Computed properties of Au4Ag2CdSn2 (Cm)

Au4Ag2CdSn2 was derived from Au4Ag2In3 (C2/m) by replacing In by Cd, then replacing 66.7% of the Cd by Sn in an ordered pattern.

The geometry is from r2SCAN (our DFT code, 500 eV cutoff) under symmetry constraints. Values from PBEsol (our DFT code), the machine-learned potential PET-OMat-S and BEEF-vdW (VASP) follow a separate relaxation.

Computing times, on virtual CPUs of a shared AMD EPYC server
Method | k-points | One run
r2SCAN (our DFT code) | 11×11×3 | 4.2 min on 1 CPU
PBEsol (our DFT code) | 11×11×3 | 2.1 min on 1 CPU
BEEF-vdW (VASP) | 11×11×3 | not given
r2SCAN+SOC (our DFT code) | 11×11×3 | 2.9 min on 6 CPUs
HSE06 (our DFT code) | 10×10×3 | 76 s on 12 CPUs
PET-OMat-S | n/a | under 1 s on 1 CPU
One run is the wall time to compute the 9-atom cell from scratch, at fixed geometry with those k-points, plus any analysis of its bands, orbitals and charges, which differs between methods.

BEEF-vdW is a GGA with nonlocal correlation for dispersion forces, fitted with surface chemistry in mind. The density of states is a broadened average over interpolated bands, and can be 20% or more from the value at the Fermi level itself.

The crystal is monoclinic (Cm). Its primitive cell in extended XYZ format, in Å:
9
Lattice="-0.9351 4.5411 -1.7111 -0.9351 4.5411 1.7111 11.4908 0.1133 0" pbc="T T T"
Ag 8.161 3.434 0
Ag 1.364 5.706 0
Sn 11.439 0.118 0
Sn 3.337 3.556 0
Cd 6.353 5.65 0
Au 4.805 1.202 0
Au 4.841 7.98 0
Au 0.676 2.851 0
Au 8.998 6.399 0

Property | Method and value
Formation energy (eV/atom) | r2SCAN gives −0.055, PBEsol gives −0.086, PET-OMat-S gives −0.091, BEEF-vdW gives −0.061
Volume per atom (Å³) | r2SCAN gives 19.88, PBEsol gives 19.14, PET-OMat-S gives 20.50, BEEF-vdW gives 21.19
Bulk modulus (GPa) | PET-OMat-S gives 70
Density of states within 0.4 eV of E_F (states/eV per atom) | r2SCAN gives 0.30, PBEsol gives 0.31, BEEF-vdW gives 0.33

It has no band gap in r2SCAN. It has none in HSE06 either.

At 0 K, PET-OMat-S finds a vibration that is very soft or unstable.